Relaxed structures from a DFT study of Pd on C's site in SiC (F-43m)

They can include metastable forms and reference structures, such as a clean host or a free molecule. Learned potentials proposed many of the starting structures, and made any amorphous part.

A periodic cell (C35PdSi36), relaxed in DD-RSH-CAM:
72
Lattice="0 -4.3567 8.7134 8.7134 0 4.3567 -4.3567 8.7134 0" pbc="T T T"
C -1.127 3.277 1.1
Si 2.17 4.348 2.194
Si -2.206 4.364 2.198
Si 0.005 6.507 2.195
Si 2.24 -0.109 2.295
Si -0.125 2.248 2.305
C 1.061 -1.119 3.299
C -1.129 1.078 3.313
C 3.274 1.084 3.294
C 1.081 3.278 3.296
C -1.101 5.433 3.28
C 3.259 5.436 3.273
C 1.087 7.608 3.269
Si 4.241 8.604 4.294
Si -0.015 -0.006 4.384
Si 4.367 -0.015 4.364
Si 2.172 2.181 4.367
Si 6.517 2.173 4.368
Si 4.345 4.348 4.359
Si -0.017 4.359 4.385
Si -2.184 6.515 4.377
Si 2.163 6.509 4.354
C 3.264 -1.094 5.415
C 1.079 1.099 5.442
C 3.263 3.265 5.446
C 1.099 5.441 5.444
C 5.442 1.081 5.463
C -1.101 3.259 5.454
C -3.278 5.431 5.466
C 5.427 5.444 5.455
C 3.238 7.593 5.457
Si -0.019 -2.189 6.541
Si 4.376 -2.158 6.526
Si 2.204 0.018 6.52
Si -0.011 2.178 6.547
Si 4.352 2.192 6.543
Si -2.192 4.334 6.544
Si 2.172 4.345 6.545
Si 4.336 6.519 6.55
Si 6.533 -0.008 6.55
C 1.025 -1.062 7.595
C 5.483 -1.098 7.63
C -1.102 1.086 7.635
C 3.268 1.121 7.625
C -3.288 3.238 7.622
C 1.081 3.256 7.632
C 5.44 3.265 7.639
C -1.049 5.379 7.582
C 3.258 5.429 7.637
Si 2.668 -1.696 8.225
Si 6.537 -2.183 8.717
Si -0.017 0.001 8.724
Si 4.371 0.008 8.686
Si -2.192 2.166 8.721
Si 2.175 2.18 8.712
Si 6.514 2.183 8.742
Si -0.005 4.335 8.718
Si 4.343 4.342 8.725
Pd 1.338 -2.991 9.546
C 5.429 -3.277 9.801
C 7.61 -1.101 9.817
C 1.089 1.072 9.806
C 5.439 1.09 9.819
C -1.086 3.234 9.817
C 3.255 3.256 9.813
C 3.303 -1.064 9.867
Si 4.359 -2.188 10.907
Si 6.525 -0.008 10.904
Si 4.34 2.155 10.885
Si 2.154 4.339 10.883
C 7.588 -3.278 11.977
C 5.442 -1.098 11.993

A periodic cell (C35PdSi36, charge -2), relaxed in DD-RSH-CAM:
72
Lattice="0 -4.3567 8.7134 8.7134 0 4.3567 -4.3567 8.7134 0" pbc="T T T"
C -1.112 3.272 1.096
Si 2.183 4.348 2.185
Si -2.193 4.361 2.186
Si 0.007 6.487 2.187
Si 2.263 -0.085 2.301
Si -0.084 2.201 2.255
C 1.07 -1.124 3.296
C -1.103 1.071 3.302
C 3.304 1.071 3.321
C 1.088 3.267 3.284
C -1.096 5.421 3.273
C 3.267 5.426 3.265
C 1.091 7.596 3.265
Si 4.195 8.609 4.275
Si -0.004 -0.005 4.378
Si 4.378 -0.016 4.379
Si 2.185 2.168 4.367
Si 6.535 2.158 4.364
Si 4.351 4.348 4.357
Si -0.013 4.356 4.38
Si -2.176 6.497 4.375
Si 2.169 6.487 4.353
C 3.269 -1.105 5.413
C 1.088 1.092 5.439
C -1.096 3.254 5.449
C 3.271 3.261 5.445
C 1.095 5.431 5.44
C 5.431 5.434 5.449
C 5.461 1.074 5.458
C -3.277 5.422 5.459
C 3.233 7.569 5.452
Si -0.022 -2.205 6.531
Si 2.216 0.014 6.514
Si 6.556 -0.002 6.539
Si -0.007 2.166 6.537
Si 4.36 2.173 6.533
Si -2.19 4.334 6.538
Si 2.179 4.351 6.536
Si 0.013 6.537 6.522
Si 4.339 6.506 6.538
C 1.028 -1.07 7.592
C 5.49 -1.102 7.621
C -1.095 1.084 7.63
C 3.275 1.113 7.621
C -3.289 3.232 7.616
C 1.085 3.254 7.628
C 5.453 3.255 7.631
C -1.061 5.374 7.581
C 3.265 5.423 7.631
Si 2.67 -1.697 8.247
Si 6.54 -2.198 8.714
Si -0.014 0.004 8.723
Si 4.39 0.024 8.684
Si -2.188 2.158 8.722
Si 2.184 2.167 8.707
Si 6.536 2.163 8.733
Si -0.018 4.336 8.718
Si 4.351 4.342 8.716
Pd 1.352 -3.056 9.487
C 5.42 -3.283 9.788
C 7.617 -1.106 9.808
C 1.103 1.064 9.801
C 5.457 1.088 9.81
C -1.081 3.219 9.819
C 3.262 3.25 9.801
C 3.331 -1.043 9.858
Si 4.357 -2.2 10.9
Si 6.537 -0.004 10.896
Si 4.344 2.141 10.873
Si 2.147 4.335 10.858
C 7.557 -3.292 11.931
C 5.452 -1.103 11.988

A periodic cell (C35PdSi36, charge -3, net moment 1 μB), relaxed in DD-RSH-CAM:
72
Lattice="0 -4.3567 8.7134 8.7134 0 4.3567 -4.3567 8.7134 0" pbc="T T T"
Pd 0.779 0.868 0.876
C -1.113 3.321 1.101
Si -2.193 4.39 2.19
Si 0.002 6.516 2.177
Si 2.295 -0.034 2.252
Si -0.127 2.303 2.339
C 1.102 -1.089 3.289
C -1.13 1.095 3.342
C 3.31 1.108 3.3
C 1.11 3.308 3.311
C -1.089 5.447 3.278
C 3.268 5.412 3.269
C 1.05 7.623 3.263
Si 2.182 6.527 4.331
Si -0.004 0.014 4.371
Si 4.371 0.01 4.381
Si 2.195 2.187 4.376
Si 6.549 2.193 4.375
Si -0.006 4.375 4.383
Si 4.352 4.36 4.364
Si -2.162 6.526 4.385
C 1.096 1.097 5.445
C -1.089 3.268 5.449
C 1.105 5.448 5.433
C 5.432 5.463 5.449
C 3.276 -1.084 5.45
C 5.468 1.096 5.459
C 3.277 3.269 5.458
C -3.269 5.441 5.456
C 3.233 7.593 5.501
Si 0 -2.168 6.53
Si 2.196 0.016 6.525
Si -0.007 2.181 6.532
Si 4.36 2.177 6.539
Si -2.158 4.363 6.528
Si 2.189 4.374 6.525
Si 0.028 6.535 6.511
Si 4.352 6.542 6.543
Si 6.552 0.019 6.552
C 1.1 -1.075 7.618
C 5.448 -1.085 7.618
C -1.078 1.083 7.628
C 3.275 1.084 7.622
C -3.204 3.207 7.566
C 1.091 3.267 7.614
C 5.443 3.272 7.63
C -1.04 5.446 7.574
C 3.271 5.453 7.626
Si 2.307 -2.13 8.646
Si 6.542 -2.176 8.715
Si 0.005 0.011 8.726
Si 4.365 0.009 8.711
Si -2.161 2.169 8.721
Si 2.187 2.174 8.702
Si 0.001 4.363 8.702
Si 4.346 4.365 8.709
Si 6.515 2.182 8.758
C 5.435 -3.266 9.781
C 3.299 -1.073 9.813
C 7.626 -1.084 9.8
C 1.11 1.083 9.807
C 5.427 1.08 9.809
C -1.058 3.247 9.798
C 3.26 3.267 9.758
Si 4.373 -2.176 10.886
Si 2.195 -0.004 10.889
Si 6.537 0.012 10.888
Si 4.316 2.159 10.871
Si 2.16 4.335 10.861
C 7.565 -3.209 11.92
C 5.452 -1.083 11.99
Si 3.901 3.896 12.586

A periodic cell (C35PdSi36, charge -1, net moment 1 μB), relaxed in DD-RSH-CAM:
72
Lattice="0 -4.3567 8.7134 8.7134 0 4.3567 -4.3567 8.7134 0" pbc="T T T"
C -1.118 3.272 1.095
Si 2.18 4.344 2.186
Si -2.196 4.361 2.188
Si 0.011 6.493 2.187
Si 2.256 -0.107 2.295
Si -0.107 2.223 2.277
C 1.068 -1.127 3.294
C -1.114 1.071 3.305
C 3.292 1.073 3.302
C 1.087 3.268 3.286
C -1.094 5.424 3.273
C 3.267 5.427 3.265
C 1.094 7.599 3.264
Si 4.23 8.607 4.286
Si -0.008 -0.01 4.378
Si 4.376 -0.019 4.368
Si 2.182 2.17 4.364
Si 6.529 2.161 4.364
Si 4.35 4.345 4.355
Si -0.012 4.354 4.38
Si -2.176 6.501 4.373
Si 2.171 6.495 4.351
C 3.27 -1.104 5.41
C 1.086 1.092 5.436
C -1.095 3.252 5.448
C 3.27 3.258 5.441
C 1.102 5.433 5.437
C 5.431 5.435 5.448
C 5.454 1.074 5.457
C -3.274 5.422 5.459
C 3.241 7.581 5.451
Si -0.018 -2.201 6.531
Si 2.213 0.014 6.511
Si 6.547 -0.008 6.541
Si -0.007 2.167 6.538
Si 4.358 2.178 6.534
Si -2.187 4.33 6.536
Si 2.179 4.344 6.536
Si 0.02 6.542 6.519
Si 4.34 6.508 6.539
C 1.028 -1.068 7.588
C 5.49 -1.105 7.622
C -1.096 1.08 7.629
C 3.273 1.113 7.62
C -3.284 3.232 7.617
C 1.087 3.25 7.626
C 5.45 3.256 7.631
C -1.051 5.372 7.578
C 3.265 5.421 7.63
Si 2.672 -1.699 8.225
Si 6.542 -2.195 8.712
Si -0.013 -0.001 8.721
Si 4.381 0.009 8.681
Si -2.186 2.157 8.719
Si 2.184 2.17 8.707
Si 6.527 2.169 8.735
Si -0.007 4.331 8.715
Si 4.35 4.338 8.717
Pd 1.355 -3.018 9.522
C 5.429 -3.284 9.792
C 7.616 -1.108 9.809
C 1.1 1.064 9.8
C 5.449 1.084 9.811
C -1.079 3.222 9.814
C 3.262 3.25 9.804
C 3.316 -1.064 9.858
Si 4.362 -2.199 10.899
Si 6.533 -0.01 10.896
Si 4.345 2.144 10.875
Si 2.156 4.334 10.868
C 7.58 -3.289 11.954
C 5.45 -1.105 11.988
